Relaxed structures: In5Al3Sb8

In In5Al3Sb8, one Sb atom in 16 (site 4 of 6) was replaced by P, As or Te. All runs used one cell of 32 atoms, in which the atoms and the lattice relaxed.

P substituting for Sb (site 4 of 6) in In5Al3Sb8 (Amm2), 1 in 16, relaxed in r2SCAN:
32
Lattice="0 8.9978 0 9.0144 0 0 4.5072 -4.4989 -12.7248" pbc="T T T"
Al 4.531 0 -12.632
Al 8.99 0 -12.632
In 4.648 4.499 -12.507
In 8.874 4.499 -12.507
Sb 6.761 0 -11.113
Sb 11.268 0 -11.146
P 6.761 4.499 -10.966
Sb 11.268 4.499 -10.983
Al 6.761 -2.39 -9.711
Al 6.761 2.39 -9.711
Al 11.268 -2.219 -9.585
Al 11.268 2.219 -9.585
Sb 4.544 -2.256 -8.176
Sb 8.977 -2.256 -8.176
Sb 4.544 2.256 -8.176
Sb 8.977 2.256 -8.176
In 4.558 0 -6.481
In 8.964 0 -6.481
In 4.528 4.499 -6.475
In 8.994 4.499 -6.475
Sb 2.254 0 -4.845
Sb 2.254 4.499 -4.844
Sb 6.761 4.499 -4.76
Sb 6.761 0 -4.742
In 2.254 2.262 -3.164
In 2.254 6.736 -3.164
In 6.761 2.249 -3.062
In 6.761 6.749 -3.062
Sb 4.467 2.303 -1.426
Sb 9.055 2.303 -1.426
Sb 4.467 6.695 -1.426
Sb 9.055 6.695 -1.426

P substituting for Sb (site 4 of 6) in In5Al3Sb8 (Amm2), 1 in 16, relaxed in PBEsol:
32
Lattice="0 8.9631 0 8.9791 0 0 4.4895 -4.4816 -12.6379" pbc="T T T"
Al 4.516 0 -12.546
Al 8.953 0 -12.546
In 4.63 4.482 -12.419
In 8.838 4.482 -12.419
Sb 11.224 0 -11.073
Sb 6.734 0 -11.031
P 6.734 4.482 -10.897
Sb 11.224 4.482 -10.908
Al 6.734 -2.382 -9.648
Al 6.734 2.382 -9.648
Al 11.224 -2.208 -9.518
Al 11.224 2.208 -9.518
Sb 4.529 -2.248 -8.118
Sb 8.94 -2.248 -8.118
Sb 4.529 2.248 -8.118
Sb 8.94 2.248 -8.118
In 4.544 0 -6.438
In 8.925 0 -6.438
In 4.511 4.482 -6.429
In 8.957 4.482 -6.429
Sb 2.245 0 -4.82
Sb 2.245 4.482 -4.811
Sb 6.734 0 -4.707
Sb 6.734 4.482 -4.723
In 2.245 2.249 -3.146
In 2.245 6.714 -3.146
In 6.734 2.24 -3.038
In 6.734 6.723 -3.038
Sb 4.447 2.29 -1.418
Sb 9.021 2.29 -1.418
Sb 4.447 6.673 -1.418
Sb 9.021 6.673 -1.418

As substituting for Sb (site 4 of 6) in In5Al3Sb8 (Amm2), 1 in 16, relaxed in r2SCAN:
32
Lattice="0 9.0203 0 9.0305 0 0 4.5152 -4.5101 -12.7529" pbc="T T T"
Al 4.531 0 -12.662
Al 9.015 0 -12.662
In 4.612 4.51 -12.574
In 8.934 4.51 -12.574
Sb 11.288 0 -11.169
Sb 6.773 0 -11.149
As 6.773 4.51 -10.99
Sb 11.288 4.51 -11.002
Al 6.773 -2.334 -9.694
Al 6.773 2.334 -9.694
Al 11.288 -2.22 -9.608
Al 11.288 2.22 -9.608
Sb 4.54 -2.247 -8.179
Sb 9.005 -2.247 -8.179
Sb 4.54 2.247 -8.179
Sb 9.005 2.247 -8.179
In 4.55 0 -6.47
In 8.996 0 -6.47
In 4.53 4.51 -6.501
In 9.016 4.51 -6.501
Sb 2.258 4.51 -4.858
Sb 2.258 0 -4.821
Sb 6.773 0 -4.751
Sb 6.773 4.51 -4.8
In 2.258 2.278 -3.162
In 2.258 6.742 -3.162
In 6.773 2.269 -3.092
In 6.773 6.751 -3.092
Sb 4.487 2.321 -1.442
Sb 9.058 2.321 -1.442
Sb 4.487 6.7 -1.442
Sb 9.058 6.7 -1.442

As substituting for Sb (site 4 of 6) in In5Al3Sb8 (Amm2), 1 in 16, relaxed in PBEsol:
32
Lattice="0 8.9859 0 8.9961 0 0 4.4981 -4.493 -12.6681" pbc="T T T"
Al 4.515 0 -12.579
Al 8.979 0 -12.579
In 4.593 4.493 -12.491
In 8.901 4.493 -12.491
Sb 6.747 0 -11.072
Sb 11.245 0 -11.098
As 6.747 4.493 -10.921
Sb 11.245 4.493 -10.929
Al 6.747 -2.324 -9.63
Al 6.747 2.324 -9.63
Al 11.245 -2.209 -9.542
Al 11.245 2.209 -9.542
Sb 4.524 -2.238 -8.122
Sb 8.97 -2.238 -8.122
Sb 4.524 2.238 -8.122
Sb 8.97 2.238 -8.122
In 4.513 4.493 -6.456
In 8.981 4.493 -6.456
In 4.534 0 -6.426
In 8.96 0 -6.426
Sb 2.249 0 -4.793
Sb 2.249 4.493 -4.826
Sb 6.747 4.493 -4.766
Sb 6.747 0 -4.717
In 2.249 2.267 -3.143
In 6.747 2.26 -3.071
In 2.249 6.718 -3.143
In 6.747 6.725 -3.071
Sb 4.47 2.308 -1.435
Sb 9.025 2.308 -1.435
Sb 4.47 6.678 -1.435
Sb 9.025 6.678 -1.435

Te substituting for Sb (site 4 of 6) in In5Al3Sb8 (Amm2), 1 in 16, relaxed in r2SCAN:
32
Lattice="0 9.1491 0 9.0722 0 0 4.5361 -4.5745 -12.8268" pbc="T T T"
In 9.173 4.575 -12.811
In 13.507 4.575 -12.811
Al 4.527 0 -12.729
Al 9.081 0 -12.729
Sb 6.804 0 -11.241
Sb 11.34 0 -11.219
Te 6.804 4.575 -11.053
Sb 11.34 4.575 -10.997
Al 11.34 -2.227 -9.656
Al 11.34 2.227 -9.656
Al 6.804 -2.19 -9.644
Al 6.804 2.19 -9.644
Sb 4.54 -2.257 -8.19
Sb 9.068 -2.257 -8.19
Sb 4.54 2.257 -8.19
Sb 9.068 2.257 -8.19
In 4.547 4.575 -6.555
In 9.061 4.575 -6.555
In 4.557 0 -6.462
In 9.051 0 -6.462
Sb 2.268 4.575 -4.894
Sb 6.804 4.575 -4.868
Sb 2.268 0 -4.796
Sb 6.804 0 -4.752
In 2.268 2.326 -3.191
In 6.804 2.334 -3.152
In 2.268 6.823 -3.191
In 6.804 6.815 -3.152
Sb 4.519 2.405 -1.476
Sb 9.089 2.405 -1.476
Sb 4.519 6.744 -1.476
Sb 9.089 6.744 -1.476

Te substituting for Sb (site 4 of 6) in In5Al3Sb8 (Amm2), 1 in 16, relaxed in PBEsol:
32
Lattice="0 9.1042 0 9.0388 0 0 4.5194 -4.5521 -12.7476" pbc="T T T"
Al 4.511 0 -12.653
Al 9.048 0 -12.653
In 9.139 4.552 -12.727
In 13.458 4.552 -12.727
Sb 6.779 0 -11.176
Sb 11.298 0 -11.154
Te 6.779 4.552 -10.991
Sb 11.298 4.552 -10.924
Al 6.779 -2.182 -9.583
Al 11.298 -2.212 -9.594
Al 6.779 2.182 -9.583
Al 11.298 2.212 -9.594
Sb 4.523 -2.25 -8.135
Sb 9.035 -2.25 -8.135
Sb 4.523 2.25 -8.135
Sb 9.035 2.25 -8.135
In 4.532 4.552 -6.507
In 9.027 4.552 -6.507
In 4.547 0 -6.426
In 9.012 0 -6.426
Sb 2.26 4.552 -4.861
Sb 2.26 0 -4.78
Sb 6.779 4.552 -4.831
Sb 6.779 0 -4.722
In 2.26 2.309 -3.177
In 2.26 6.796 -3.177
In 6.779 2.319 -3.128
In 6.779 6.786 -3.128
Sb 4.499 2.388 -1.472
Sb 9.059 2.388 -1.472
Sb 4.499 6.716 -1.472
Sb 9.059 6.716 -1.472
